Relaxed structures: InAl3N4

In InAl3N4, every In atom was replaced by Sc, Ga or Y. Each began in the structure of InAl3N4, and the atoms and the lattice relaxed within its symmetry.

InAl3N4 (Cm), relaxed in PBE (VASP):
{"group": "Cm", "cell": {"a": 11.867, "b": 3.227, "c": 5.615, "beta": 117.83}, "sites": [["Al", "2a", 0.0041, 0, 0.3373], ["Al", "2a", 0.2514, 0.5, 0.4151], ["Al", "2a", 0.4936, 0, 0.8256], ["In", "2a", 0.2481, 0, 0.9186], ["N", "2a", 0.0442, 0, 0.7135], ["N", "2a", 0.0624, 0.5, 0.2245], ["N", "2a", 0.3109, 0, 0.6201], ["N", "2a", 0.3253, 0.5, 0.1852]]}

ScAl3N4 (Cm), relaxed in PBE (VASP):
{"group": "Cm", "cell": {"a": 11.652, "b": 3.226, "c": 5.63, "beta": 118.89}, "sites": [["Al", "2a", 0.0038, 0, 0.3404], ["Al", "2a", 0.2508, 0.5, 0.4143], ["Al", "2a", 0.496, 0, 0.8253], ["N", "2a", 0.0503, 0, 0.7198], ["N", "2a", 0.0572, 0.5, 0.2204], ["N", "2a", 0.308, 0, 0.6221], ["N", "2a", 0.3187, 0.5, 0.1728], ["Sc", "2a", 0.2551, 0, 0.9249]]}

YAl3N4 (Cm), relaxed in PBE (VASP):
{"group": "Cm", "cell": {"a": 11.921, "b": 3.292, "c": 5.763, "beta": 118.36}, "sites": [["Al", "2a", 0.0055, 0, 0.3429], ["Al", "2a", 0.2529, 0.5, 0.415], ["Al", "2a", 0.4909, 0, 0.8153], ["N", "2a", 0.0426, 0, 0.7137], ["N", "2a", 0.0588, 0.5, 0.2196], ["N", "2a", 0.3078, 0, 0.611], ["N", "2a", 0.3274, 0.5, 0.1942], ["Y", "2a", 0.2541, 0, 0.9283]]}

GaAl3N4 (Cm), held on the lattice of InAl3N4, relaxed in PBE (VASP):
{"group": "Cm", "cell": {"a": 11.867, "b": 3.227, "c": 5.615, "beta": 117.83}, "sites": [["Al", "2a", 0.001, 0, 0.334], ["Al", "2a", 0.2499, 0.5, 0.4164], ["Al", "2a", 0.4986, 0, 0.8324], ["Ga", "2a", 0.2493, 0, 0.9168], ["N", "2a", 0.0554, 0, 0.7222], ["N", "2a", 0.0609, 0.5, 0.2262], ["N", "2a", 0.3108, 0, 0.6371], ["N", "2a", 0.3141, 0.5, 0.1549]]}
